Relaxed structures: NiZn

Films of NiZn with (110) faces were cut to different thicknesses. Each has the bulk's composition, and bare surfaces. The in-plane lattice was held at the bulk's, and all atoms relaxed.

The (110) surface of NiZn (P4/mmm), 5.8 Å film, relaxed in PBE (Quantum ESPRESSO):
6
Lattice="3.2782 0 0 0 3.832 0 0 0 16.8394" pbc="T T F"
Zn 1.639 0 6.414
Ni 0 1.916 6.644
Ni 0 0 8.42
Zn 1.639 1.916 8.42
Ni 0 1.916 10.196
Zn 1.639 0 10.426

The (110) surface of NiZn (P4/mmm), 7.7 Å film, relaxed in PBE (Quantum ESPRESSO):
8
Lattice="3.2782 0 0 0 3.832 0 0 0 18.7592" pbc="T T F"
Zn 1.639 0 6.411
Ni 0 1.916 6.643
Ni 0 0 8.383
Zn 1.639 1.916 8.459
Zn 1.639 0 10.3
Ni 0 1.916 10.377
Ni 0 0 12.117
Zn 1.639 1.916 12.348

The (110) surface of NiZn (P4/mmm), 9.6 Å film, relaxed in PBE (Quantum ESPRESSO):
10
Lattice="3.2782 0 0 0 3.832 0 0 0 20.6789" pbc="T T F"
Zn 1.639 0 6.395
Ni 0 1.916 6.645
Ni 0 0 8.382
Zn 1.639 1.916 8.452
Zn 1.639 0 10.339
Ni 0 1.916 10.339
Zn 1.639 1.916 12.227
Ni 0 0 12.297
Ni 0 1.916 14.034
Zn 1.639 0 14.284

The (110) surface of NiZn (P4/mmm), 11.5 Å film, relaxed in PBE (Quantum ESPRESSO):
12
Lattice="3.2782 0 0 0 3.832 0 0 0 22.5986" pbc="T T F"
Zn 1.639 0 6.402
Ni 0 1.916 6.641
Ni 0 0 8.388
Zn 1.639 1.916 8.45
Zn 1.639 0 10.335
Ni 0 1.916 10.339
Ni 0 0 12.26
Zn 1.639 1.916 12.264
Zn 1.639 0 14.149
Ni 0 1.916 14.211
Ni 0 0 15.958
Zn 1.639 1.916 16.197
